Relaxed structures: Ti2VC2

One point defect at a time was put into Ti2VC2: C vacancy (next to 5 Ti and 1 V); V-on-Ti antisite (4-fold site); V vacancy. The perfect cell has 30 atoms. Its lattice was held, and the atoms relaxed.

A neutral C vacancy (next to 5 Ti and 1 V) in Ti2VC2 (C2/m), 30-atom cell, relaxed in r2SCAN:
29
Lattice="2.1993 0 -5.5331 -4.7938 -6.5179 0.0176 -4.7938 6.5179 0.0176" pbc="T T T"
Ti -1.183 0 -5.055
Ti -1.167 -4.268 -5.029
C -1.15 -2.166 -5.02
C -1.15 2.166 -5.02
Ti -1.167 4.268 -5.029
C -3.102 -4.344 -4.082
Ti -3.021 -2.158 -4.137
Ti -7.807 0 -4.138
C -3.16 0 -4.074
Ti -3.021 2.158 -4.137
C -3.102 4.344 -4.082
V -4.916 -4.359 -3.277
V -4.916 4.359 -3.277
V -4.964 0 -3.247
V -2.44 -4.37 -2.213
V -2.475 0 -2.216
V -2.44 4.37 -2.213
Ti 0.335 0 -1.535
C -4.244 -4.349 -1.403
C -4.296 0 -1.427
C -4.244 4.349 -1.403
Ti -4.374 -2.178 -1.342
Ti -4.374 2.178 -1.342
C -6.248 -2.155 -0.456
Ti -6.178 0 -0.457
C -1.432 0 -0.495
C -6.248 2.155 -0.456
Ti -6.194 -4.351 -0.448
Ti -6.194 4.351 -0.448

A neutral C vacancy (next to 5 Ti and 1 V) in Ti2VC2 (C2/m), 30-atom cell, relaxed in PBEsol:
29
Lattice="2.1546 0 -5.5216 -4.7458 -6.4355 -0.002 -4.7458 6.4355 -0.002" pbc="T T T"
Ti -1.198 0 -5.067
Ti -1.179 -4.221 -5.046
C -1.162 -2.14 -5.022
C -1.162 2.14 -5.022
Ti -1.179 4.221 -5.046
Ti -3.025 -2.135 -4.155
Ti -7.764 0 -4.182
Ti -3.025 2.135 -4.155
C -3.087 -4.292 -4.097
C -3.148 0 -4.085
C -3.087 4.292 -4.097
V -4.898 -4.304 -3.285
V -4.898 4.304 -3.285
V -4.952 0 -3.247
V -2.406 -4.319 -2.235
V -2.446 0 -2.237
V -2.406 4.319 -2.235
Ti 0.354 0 -1.499
C -4.207 -4.296 -1.42
Ti -4.317 -2.153 -1.355
C -4.255 0 -1.437
Ti -4.317 2.153 -1.355
C -4.207 4.296 -1.42
Ti -6.133 -4.294 -0.463
C -6.182 -2.13 -0.484
Ti -6.118 0 -0.469
C -1.421 0 -0.503
C -6.182 2.13 -0.484
Ti -6.133 4.294 -0.463

A neutral V-on-Ti antisite (4-fold site) in Ti2VC2 (C2/m), 30-atom cell, relaxed in r2SCAN:
30
Lattice="2.1993 0 -5.5331 -4.7938 -6.5179 0.0176 -4.7938 6.5179 0.0176" pbc="T T T"
Ti -5.968 -2.168 -5.043
C -1.159 -2.178 -5.03
C -5.981 0 -5
Ti -1.174 0 -5.04
Ti -5.968 2.168 -5.043
C -1.159 2.178 -5.03
V -7.784 0 -4.214
C -3.124 -4.394 -4.084
Ti -3 -2.193 -4.134
C -3.132 0 -4.053
Ti -3 2.193 -4.134
C -3.124 4.394 -4.084
V -4.931 -4.364 -3.289
V -4.955 0 -3.259
V -4.931 4.364 -3.289
V -2.449 -4.388 -2.223
V -2.452 0 -2.202
V -2.449 4.388 -2.223
C -4.256 -4.347 -1.43
Ti -4.389 -2.174 -1.351
C -4.265 0 -1.408
Ti 0.417 0 -1.399
Ti -4.389 2.174 -1.351
C -4.256 4.347 -1.43
C -6.232 -2.173 -0.465
Ti -1.424 -2.171 -0.463
C -1.419 0 -0.459
C -6.232 2.173 -0.465
Ti -1.424 2.171 -0.463
Ti -6.217 0 -0.407

A neutral V-on-Ti antisite (4-fold site) in Ti2VC2 (C2/m), 30-atom cell, relaxed in PBEsol:
30
Lattice="2.1546 0 -5.5216 -4.7458 -6.4355 -0.002 -4.7458 6.4355 -0.002" pbc="T T T"
Ti -1.186 -4.294 -5.074
Ti -1.185 0 -5.055
Ti -1.186 4.294 -5.074
C -1.171 -2.15 -5.031
C -5.942 0 -5.023
C -1.171 2.15 -5.031
Ti -3.007 -2.165 -4.153
V -7.738 0 -4.249
Ti -3.007 2.165 -4.153
C -3.111 -4.338 -4.096
C -3.117 0 -4.067
C -3.111 4.338 -4.096
V -4.915 -4.317 -3.294
V -4.936 0 -3.267
V -4.915 4.317 -3.294
V -2.415 -4.336 -2.244
V -2.417 0 -2.224
V -2.415 4.336 -2.244
C -4.219 -4.291 -1.445
Ti -4.332 -2.145 -1.36
C -4.227 0 -1.424
Ti 0.427 0 -1.387
Ti -4.332 2.145 -1.36
C -4.219 4.291 -1.445
C -6.169 -2.146 -0.491
Ti -1.409 -2.143 -0.458
C -1.404 0 -0.469
C -6.169 2.146 -0.491
Ti -1.409 2.143 -0.458
Ti -6.155 0 -0.423

A neutral V vacancy in Ti2VC2 (C2/m), 30-atom cell, relaxed in r2SCAN:
29
Lattice="2.1993 0 -5.5331 -4.7938 -6.5179 0.0176 -4.7938 6.5179 0.0176" pbc="T T T"
C -5.99 0 -5.051
Ti -1.129 0 -5.053
C -1.149 -2.169 -5.038
Ti -5.967 -2.144 -5.039
Ti -5.967 2.144 -5.039
C -1.149 2.169 -5.038
C -3.111 -4.364 -4.065
Ti -2.991 -2.145 -4.136
Ti -7.758 0 -4.141
C -3.035 0 -4.076
Ti -2.991 2.145 -4.136
C -3.111 4.364 -4.065
V -4.94 -4.278 -3.291
V -4.94 4.278 -3.291
V -2.479 -4.243 -2.207
V -2.536 0 -2.241
V -2.479 4.243 -2.207
C -4.273 -4.335 -1.422
Ti -4.39 -2.14 -1.354
C -4.256 0 -1.409
Ti 0.4 0 -1.403
Ti -4.39 2.14 -1.354
C -4.273 4.335 -1.422
Ti -1.42 -2.173 -0.456
C -6.241 -2.132 -0.462
C -1.43 0 -0.507
C -6.241 2.132 -0.462
Ti -1.42 2.173 -0.456
Ti -6.214 0 -0.381

A neutral V vacancy in Ti2VC2 (C2/m), 30-atom cell, relaxed in PBEsol:
29
Lattice="2.1546 0 -5.5216 -4.7458 -6.4355 -0.002 -4.7458 6.4355 -0.002" pbc="T T T"
Ti -5.928 -2.123 -5.063
C -5.942 0 -5.062
Ti -1.147 0 -5.067
Ti -5.928 2.123 -5.063
C -1.163 -2.14 -5.036
C -1.163 2.14 -5.036
Ti -3.001 -2.118 -4.153
Ti -7.712 0 -4.171
Ti -3.001 2.118 -4.153
C -3.098 -4.306 -4.077
C -3.043 0 -4.086
C -3.098 4.306 -4.077
V -4.919 -4.238 -3.299
V -4.919 4.238 -3.299
V -2.493 0 -2.257
V -2.446 -4.187 -2.225
V -2.446 4.187 -2.225
C -4.235 -4.282 -1.436
Ti -4.338 -2.117 -1.371
C -4.22 0 -1.437
Ti 0.411 0 -1.388
Ti -4.338 2.117 -1.371
C -4.235 4.282 -1.436
Ti -6.15 -4.291 -0.453
C -6.179 -2.111 -0.49
C -1.416 0 -0.508
C -6.179 2.111 -0.49
Ti -6.15 4.291 -0.453
Ti -6.15 0 -0.42
